Relaxed structures: SnSe2

Biaxial strain was applied to a sheet of SnSe2 in its plane. Positive strain is tensile. Only the atoms relaxed in the strained cells.

A sheet of SnSe2, +0.5% biaxial strain in its plane, relaxed in PBE (VASP):
3
Lattice="3.8882 0 0 -1.9441 3.3673 0 0 0 16.1889" pbc="T T F"
Se 1.944 1.122 6.504
Sn 0 0 8.094
Se 0 2.245 9.685

A sheet of SnSe2, +1% biaxial strain in its plane, relaxed in PBE (VASP):
3
Lattice="3.9076 0 0 -1.9538 3.3841 0 0 0 16.1889" pbc="T T F"
Se 1.954 1.128 6.511
Sn 0 0 8.094
Se 0 2.256 9.678

A sheet of SnSe2, +2% biaxial strain in its plane, relaxed in PBE (VASP):
3
Lattice="3.9463 0 0 -1.9731 3.4176 0 0 0 16.1889" pbc="T T F"
Se 1.973 1.139 6.523
Sn 0 0 8.094
Se 0 2.278 9.666
